Relaxed structures: AgCuAl2

In AgCuAl2, every Ag atom was replaced by Ni or Pt. Each began in the structure of AgCuAl2, and the atoms and the lattice relaxed within its symmetry.

AgCuAl2 (Cm), relaxed in PBE (VASP):
{"group": "Cm", "cell": {"a": 9.101, "b": 2.983, "c": 4.604, "beta": 100.15}, "sites": [["Ag", "2a", 0.2507, 0.5, 0.2388], ["Al", "2a", 0.2457, 0, 0.7241], ["Al", "2a", 0.4987, 0.5, 0.0085], ["Cu", "2a", 0.0049, 0.5, 0.5286]]}

NiCuAl2 (Cm), held on the lattice of AgCuAl2, relaxed in PBE (VASP):
{"group": "Cm", "cell": {"a": 9.098, "b": 2.988, "c": 4.599, "beta": 100.29}, "sites": [["Al", "2a", 0.0109, 0, 0.0562], ["Al", "2a", 0.2452, 0, 0.7067], ["Cu", "2a", 0.4987, 0, 0.5252], ["Ni", "2a", 0.2452, 0.5, 0.212]]}
